Orthorhombic TiRuSb2O8 from first principles

TiRuSb2O8 was modelled from RuBiO4 (Cmcm) by replacing 50% of the Ru by Ti in an ordered pattern, then replacing Bi by Sb.

Method
Structure relaxed by r2SCAN in the program VASP. Relaxed separately: the machine-learned potential SevenNet-0.

Computing times, on virtual CPUs of a shared Intel Xeon server
Method | k-points | One run
r2SCAN (VASP) | 9×6×9 | not given
r2SCAN (GPAW) | 9×6×9 | 19 min on 8 CPUs
v2-sregTM (VASP) | 9×6×9 | not given
SevenNet-0 | n/a | under 1 s on 1 CPU
PBEsol+DMFT (w2dynamics) | 10×6×10 | not given
One run is the wall time to compute the 12-atom cell from scratch, at fixed geometry with those k-points, plus any analysis of its bands, orbitals and charges, which differs between methods. DMFT's k-points and times are for primitive cells, which can have fewer atoms, and one run covers its bands and all the iterations of its loop.

A machine-learned potential finds that this structure, once disturbed, distorts and gains at least 47 meV per atom. The density of states is a broadened average over interpolated bands, and can be 20% or more from the value at the Fermi level itself.

Properties
Formation energy (eV/atom): r2SCAN gives −1.644, SevenNet-0 gives −1.546
Volume per atom (Å³): r2SCAN gives 12.60, SevenNet-0 gives 13.09
Density of states within 0.4 eV of E_F (states/eV per atom): r2SCAN gives 0.40

It has no band gap in r2SCAN, and the states at the Fermi level are mainly O p and Ru d. The hybrid HSE06 in the program VASP has no result, as it failed a test of convergence. Dynamical mean-field theory (PBEsol+DMFT in w2dynamics; U = 4.8 eV and J = 0.62 eV on Ru d; a static U of 8 eV on O p and 2 eV on Sb p) describes the paramagnet at 600 K. Such results depend on U and J, and some true Mott insulators stay metals. The paramagnet is a Fermi liquid. It has a mass enhancement of 1.2 and no large unscreened d moment.

Stability
At 0 K, SevenNet-0 finds it unstable, with imaginary vibration at the zone centre (down to 45i cm⁻¹).

Structure
{"space_group": "Amm2 (No. 38)", "abc_angstrom": [5.383, 3.777, 14.872], "angles": [90, 90, 90], "sites": [["O", "4c", 0.2511, 0, 0.0029], ["O", "2a", 0, 0, 0.4011], ["O", "2b", 0.5, 0, 0.5917], ["O", "4c", 0.2463, 0, 0.8057], ["O", "4c", 0.2614, 0, 0.1892], ["Ti", "2a", 0, 0, 0.9179], ["Ru", "2b", 0.5, 0, 0.0868], ["Sb", "2a", 0, 0, 0.6994], ["Sb", "2b", 0.5, 0, 0.3074]]}